Relaxed structures from a DFT study of W on Ga's site in ZnInGaO4 (R3m); ordered model

They can include metastable forms, forms that only their symmetry keeps from distorting, and reference structures, such as a clean host or a free molecule. Many lattices were held, and may come from another functional.

A supercell with the defect (8 Ga, 9 In, 36 O, 1 W and 9 Zn atoms, charge +3), relaxed in r2SCAN:
63
Lattice="-4.9757 -8.6182 0 -9.9514 0 0 3.3171 -3.8303 -8.603" pbc="T T T"
Zn -9.946 -9.566 -8.6
Zn -6.619 -9.568 -8.594
Zn -6.643 -3.835 -8.588
Zn -3.306 -3.831 -8.599
O -8.29 -10.532 -8.056
O -4.944 -10.523 -7.985
O -1.689 -10.509 -8.004
O -3.313 -7.659 -7.995
O -6.609 -7.639 -7.985
O -0.03 -7.638 -8.006
O -4.97 -4.827 -8.003
O -1.654 -4.827 -8.006
O 1.653 -4.792 -8.039
Ga -11.54 -10.573 -6.067
Ga -8.29 -10.533 -6.078
O -9.933 -9.584 -6.091
O -6.651 -9.588 -6.091
O -3.32 -9.49 -6.07
Ga -9.885 -7.698 -6.061
W -3.316 -7.663 -6.077
O -4.901 -6.752 -6.07
O -8.297 -6.704 -6.071
O -1.732 -6.748 -6.076
Ga -8.298 -4.793 -6.081
Ga -4.974 -4.71 -6.067
Ga -1.656 -4.715 -6.06
O -6.637 -3.834 -6.089
O -3.313 -3.814 -6.091
O -0.001 -3.837 -6.071
Ga -5.05 -10.58 -6.047
Ga -6.71 -7.705 -6.047
O -3.311 -7.659 -4.162
O -4.966 -4.845 -4.155
O -6.678 -1.881 -4.155
O -10.007 -7.635 -4.139
O -6.587 -7.648 -4.132
O -1.663 -4.852 -4.139
O -8.297 -4.792 -4.139
O -3.311 -1.913 -4.123
O 0.036 -1.884 -4.132
In -9.949 -9.568 -3.078
In -8.299 -6.7 -3.075
In -9.95 -3.84 -3.075
In -6.638 -3.834 -3.113
In -3.307 -3.835 -3.079
In -13.266 -9.609 -2.957
In -6.635 -9.578 -3.031
In -5.001 -6.687 -2.958
In -11.569 -6.682 -2.911
O -11.613 -8.627 -1.976
O -8.299 -8.599 -1.996
O -4.955 -8.608 -1.966
O -9.911 -5.723 -1.955
O -6.653 -5.718 -2.001
O -3.325 -5.746 -1.977
O -8.277 -2.905 -2
O -4.993 -2.884 -2.046
O -1.644 -2.89 -1.996
Zn -6.648 -5.843 -0.096
Zn -8.384 -2.836 -0.095
Zn -4.881 -2.819 -0.135
Zn -8.288 -8.617 -0.024
Zn -1.654 -2.869 -0.024

A supercell with the defect (24 Ga, 25 In, 100 O, 1 W and 25 Zn atoms, charge +3), relaxed in r2SCAN:
175
Lattice="-8.2929 -4.7879 8.603 0 9.5758 8.603 -8.2929 4.7879 -8.603" pbc="T T T"
Ga -9.945 3.834 -6.085
Ga -6.64 3.834 -6.085
O -8.293 4.788 -6.071
Ga -8.293 6.696 -6.085
O -9.955 3.828 -4.123
O -6.63 3.828 -4.123
O -8.293 6.708 -4.123
In -9.96 1.916 -3.069
In -6.625 1.916 -3.069
In -11.614 4.78 -3.069
In -8.293 4.788 -3.101
In -4.972 4.78 -3.069
In -9.946 7.668 -3.069
In -6.639 7.668 -3.069
In -13.273 1.912 -3.039
In -3.312 1.912 -3.039
In -8.293 10.539 -3.039
O -11.599 2.879 -1.969
O -8.293 2.881 -2.004
O -4.987 2.879 -1.969
O -9.944 5.741 -2.004
O -6.641 5.741 -2.004
O -8.293 8.605 -1.969
Zn -8.293 2.758 -0.103
Zn -10.051 5.803 -0.103
Zn -6.534 5.803 -0.103
Zn -11.621 2.867 -0.013
Zn -4.964 2.867 -0.013
Zn -8.293 8.631 -0.013
O -13.265 1.917 0.559
O -9.924 1.939 0.618
O -6.661 1.939 0.618
O -3.32 1.917 0.559
O -11.576 4.8 0.618
O -8.293 4.788 0.614
O -5.01 4.8 0.618
O -9.945 7.625 0.618
O -6.641 7.625 0.618
O -8.293 10.529 0.559
Ga -11.629 -0.972 2.528
Ga -8.293 -0.971 2.531
Ga -4.956 -0.972 2.528
O -13.276 -0.007 2.522
O -9.964 -0.026 2.52
O -6.622 -0.026 2.52
O -3.309 -0.007 2.522
Ga -13.309 1.892 2.526
Ga -3.276 1.892 2.526
O -14.937 2.87 2.522
O -11.646 2.852 2.53
O -4.939 2.852 2.53
O -1.648 2.87 2.522
O -8.293 2.959 2.541
Ga -14.949 4.779 2.528
W -8.293 4.788 2.536
Ga -1.636 4.779 2.528
O -13.297 5.748 2.52
O -9.877 5.702 2.541
O -6.708 5.702 2.541
O -3.288 5.748 2.52
Ga -13.28 7.668 2.531
Ga -3.305 7.668 2.531
O -11.626 8.642 2.52
O -4.959 8.642 2.52
O -8.293 8.66 2.53
Ga -11.613 10.558 2.528
Ga -8.293 10.581 2.526
Ga -4.973 10.557 2.528
O -9.953 11.501 2.522
O -6.632 11.501 2.522
Ga -10.048 1.845 2.555
Ga -6.537 1.845 2.555
Ga -11.719 4.739 2.555
Ga -4.866 4.739 2.555
Ga -9.964 7.78 2.555
Ga -6.621 7.78 2.555
O -11.611 -0.962 4.482
O -8.293 -0.955 4.476
O -4.974 -0.962 4.482
O -13.266 1.916 4.485
O -9.91 1.941 4.469
O -6.675 1.941 4.469
O -3.319 1.916 4.485
O -14.932 4.789 4.482
O -11.567 4.81 4.469
O -8.293 4.788 4.451
O -5.018 4.81 4.469
O -1.654 4.789 4.482
O -9.949 7.612 4.469
O -6.636 7.612 4.469
O -13.266 7.66 4.476
O -3.319 7.66 4.476
O -11.613 10.537 4.482
O -8.293 10.531 4.485
O -4.972 10.537 4.482
In -8.293 -2.882 5.548
In -14.935 8.623 5.548
In -1.651 8.623 5.548
In -9.953 -0.023 5.558
In -6.632 -0.023 5.558
In -11.617 2.868 5.557
In -4.968 2.868 5.557
In -13.289 5.756 5.558
In -3.296 5.756 5.558
In -11.629 8.631 5.558
In -8.293 8.627 5.557
In -4.957 8.631 5.558
In -8.293 2.822 5.677
In -9.995 5.771 5.677
In -6.59 5.771 5.677
O -9.95 -1.923 6.615
O -6.636 -1.923 6.615
O -8.293 0.919 6.636
O -11.605 0.959 6.615
O -4.981 0.959 6.615
O -13.264 3.834 6.615
O -9.945 3.834 6.619
O -6.64 3.834 6.619
O -3.321 3.834 6.615
O -14.933 6.709 6.615
O -11.643 6.723 6.637
O -8.293 6.696 6.619
O -4.942 6.723 6.637
O -1.652 6.709 6.615
O -13.276 9.578 6.615
O -9.952 9.571 6.615
O -6.633 9.571 6.615
O -3.309 9.578 6.615
Zn -9.945 -1.928 8.582
Zn -6.641 -1.928 8.582
Zn -8.293 0.932 8.619
Zn -11.592 0.956 8.589
Zn -4.994 0.956 8.589
Zn -13.261 3.847 8.589
Zn -9.958 3.826 8.627
Zn -6.627 3.826 8.627
Zn -3.324 3.847 8.589
Zn -14.935 6.715 8.583
Zn -11.632 6.716 8.619
Zn -8.293 6.711 8.627
Zn -4.954 6.716 8.619
Zn -1.65 6.715 8.583
Zn -13.283 9.577 8.583
Zn -9.962 9.561 8.589
Zn -6.623 9.561 8.589
Zn -3.302 9.577 8.583
O -8.293 2.861 9.138
O -9.961 5.751 9.138
O -6.624 5.751 9.138
O -8.293 -2.88 9.157
O -9.963 -0.016 9.16
O -6.623 -0.016 9.16
O -11.629 2.862 9.16
O -4.957 2.862 9.16
O -13.288 5.744 9.16
O -3.297 5.744 9.16
O -14.933 8.622 9.157
O -11.618 8.636 9.16
O -8.293 8.64 9.16
O -4.967 8.636 9.16
O -1.652 8.622 9.157
O -8.293 0.958 11.095
Ga -8.293 2.872 11.125
O -9.948 3.832 11.085
O -6.637 3.832 11.085
Ga -9.952 5.746 11.125
Ga -6.633 5.746 11.125
O -11.61 6.703 11.095
O -8.293 6.7 11.085
O -4.975 6.703 11.095
O -8.293 2.87 13.071
O -9.954 5.747 13.071
O -6.632 5.747 13.071
O -8.293 4.788 15.211
Zn -8.293 4.788 17.178

A supercell with the defect (8 Ga, 9 In, 36 O, 1 W and 9 Zn atoms, charge +3), relaxed in HSE06:
63
Lattice="-4.9688 -8.6062 0 -9.9376 0 0 3.3125 -3.825 -8.6122" pbc="T T T"
Zn -6.613 -9.555 -8.607
Zn 3.303 -3.829 -8.601
O -8.28 -10.517 -8.055
O -4.941 -10.506 -7.98
O -1.685 -10.495 -7.997
O -6.601 -7.631 -7.981
O -3.308 -7.647 -7.987
O -0.029 -7.63 -8.001
O -4.964 -4.817 -7.997
O -1.655 -4.816 -8.001
O 1.651 -4.784 -8.034
Ga -11.517 -10.562 -6.065
Ga -8.28 -10.518 -6.077
O -9.917 -9.572 -6.084
O -6.646 -9.576 -6.084
O -3.316 -9.469 -6.069
Ga -9.865 -7.691 -6.061
W -3.311 -7.65 -6.077
O -8.286 -6.695 -6.068
O -4.889 -6.745 -6.07
O -1.735 -6.74 -6.075
Ga -8.287 -4.785 -6.078
Ga -4.967 -4.694 -6.065
Ga -1.655 -4.699 -6.061
O -6.628 -3.827 -6.083
O -3.31 -3.804 -6.084
O -0.003 -3.83 -6.068
Ga -5.05 -10.567 -6.048
Ga -6.707 -7.697 -6.048
O -3.308 -7.647 -4.172
O -4.961 -4.834 -4.155
O -6.667 -1.88 -4.155
O -9.99 -7.625 -4.141
O -6.58 -7.636 -4.134
O -8.285 -4.783 -4.136
O -1.661 -4.84 -4.141
O -3.307 -1.91 -4.119
O 0.035 -1.881 -4.135
In -9.935 -9.553 -3.083
In -8.287 -6.689 -3.079
In -9.936 -3.833 -3.079
In -6.629 -3.828 -3.112
In -3.303 -3.828 -3.083
In -13.248 -9.597 -2.966
In -6.626 -9.563 -3.038
In -4.997 -6.676 -2.966
In -11.551 -6.669 -2.923
O -4.985 -2.878 -2.052
O -11.6 -8.611 -1.992
O -8.287 -8.585 -2.006
O -4.947 -8.594 -1.981
O -9.899 -5.715 -1.968
O -6.642 -5.712 -2.007
O -3.319 -5.741 -1.993
O -8.268 -2.897 -2.006
O -1.64 -2.884 -2.006
Zn -6.638 -5.836 -0.093
Zn -8.374 -2.83 -0.093
Zn -4.873 -2.812 -0.132
Zn -11.586 -8.606 -0.002
Zn -8.277 -8.603 -0.024
Zn -3.309 -5.729 -0.003
Zn -1.652 -2.864 -0.024

A supercell with the defect (8 Ga, 9 In, 36 O, 1 W and 9 Zn atoms, charge +3), relaxed in PBEsol:
63
Lattice="-4.9748 -8.6167 0 -9.9497 0 0 3.3166 -3.8296 -8.5971" pbc="T T T"
Zn -6.619 -9.565 -8.585
Zn 0.003 -9.563 -8.591
Zn -6.643 -3.834 -8.579
Zn -3.307 -3.83 -8.59
O -8.289 -10.529 -8.052
O -4.944 -10.519 -7.979
O -1.69 -10.506 -7.997
O -3.312 -7.656 -7.996
O -6.608 -7.637 -7.98
O -0.031 -7.636 -8
O -4.97 -4.825 -7.997
O -1.655 -4.824 -8
O 1.651 -4.79 -8.032
Ga -11.536 -10.572 -6.059
Ga -8.289 -10.531 -6.071
O -9.931 -9.582 -6.085
O -6.652 -9.586 -6.087
O -3.321 -9.494 -6.061
Ga -9.882 -7.697 -6.054
W -3.317 -7.661 -6.068
O -8.296 -6.703 -6.065
O -4.907 -6.747 -6.062
O -1.727 -6.743 -6.068
Ga -8.297 -4.791 -6.073
Ga -4.973 -4.706 -6.059
Ga -1.657 -4.71 -6.054
O -6.636 -3.833 -6.083
O -3.313 -3.811 -6.085
O -0.003 -3.835 -6.066
Ga -5.052 -10.578 -6.04
Ga -6.711 -7.704 -6.04
O -3.311 -7.656 -4.15
O -10.006 -7.633 -4.131
O -6.587 -7.647 -4.124
O -8.296 -4.79 -4.132
O -4.965 -4.843 -4.147
O -1.663 -4.849 -4.131
O -6.677 -1.879 -4.147
O -3.31 -1.911 -4.115
O 0.035 -1.882 -4.124
In -9.948 -9.564 -3.072
In -8.298 -6.698 -3.069
In -9.949 -3.837 -3.069
In -6.637 -3.832 -3.107
In -3.307 -3.833 -3.072
In -13.265 -9.605 -2.952
In -6.635 -9.575 -3.024
In -5 -6.686 -2.952
In -11.569 -6.679 -2.905
O -11.611 -8.625 -1.971
O -8.298 -8.596 -1.989
O -4.956 -8.606 -1.961
O -9.909 -5.721 -1.95
O -6.653 -5.716 -1.998
O -3.325 -5.743 -1.971
O -8.276 -2.904 -1.997
O -4.992 -2.882 -2.042
O -1.644 -2.889 -1.99
Zn -6.646 -5.837 -0.093
Zn -8.379 -2.836 -0.092
Zn -4.882 -2.818 -0.131
Zn -8.287 -8.613 -0.02
Zn -1.654 -2.868 -0.021
